Crystal record: Zr3As (I-4)

This crystal was built from Zr3Sb (I-4) by replacing Sb by As.

How was it computed?
VASP relaxed the cell in r2SCAN, with PBE PAW potentials (As, Zr_sv), a 450 eV cutoff, Gaussian smearing of 0.1 eV. A copy was also relaxed with PBEsol (VASP), the machine-learned potential PET-OMat-S and BEEF-vdW (VASP).

Computing times, on virtual CPUs of a shared Intel Xeon server
Method | k-points | One run
r2SCAN (VASP) | 7×7×7 | 4.2 min on 16 CPUs
PBEsol (VASP) | 7×7×7 | 2.3 min on 16 CPUs
BEEF-vdW (VASP) | 7×7×7 | 4 min on 16 CPUs
PET-OMat-S | n/a | under 1 s on 1 CPU
One run is the wall time to compute the 16-atom cell from scratch, at fixed geometry with those k-points, plus any analysis of its bands, orbitals and charges, which differs between methods.

BEEF-vdW is a GGA with nonlocal correlation for dispersion forces, fitted with surface chemistry in mind. The density of states is a broadened average over interpolated bands, and can be 20% or more from the value at the Fermi level itself.

Where are the atoms?
data_Zr3As
_symmetry_space_group_name_H-M 'I-4'
_symmetry_Int_Tables_number 82
_cell_length_a 11.077
_cell_length_b 11.077
_cell_length_c 5.441
_cell_angle_alpha 90
_cell_angle_beta 90
_cell_angle_gamma 90
loop_
_atom_site_label
_atom_site_fract_x
_atom_site_fract_y
_atom_site_fract_z
Zr1 0.0286 0.138 0.7747
Zr2 0.3925 0.0821 0.0204
Zr3 0.2162 0.3201 0.0014
As1 0.041 0.2068 0.2794

What is known of its stability?
At 0 K, PET-OMat-S finds no imaginary vibration at the zone centre.

What does the calculation predict?
Property | r2SCAN | PBEsol | PET-OMat-S | BEEF-vdW
Formation energy (eV/atom) | −0.830 | −0.786 | −0.718 | −0.710
Volume per atom (Å³) | 20.86 | 20.19 | 20.89 | 20.95
Bulk modulus (GPa) | n/a | n/a | 114 | n/a
Density of states within 0.4 eV of E_F (states/eV per atom) | 0.74 | 0.85 | n/a | 0.87

It has no band gap in r2SCAN, and the states at the Fermi level are mainly Zr d.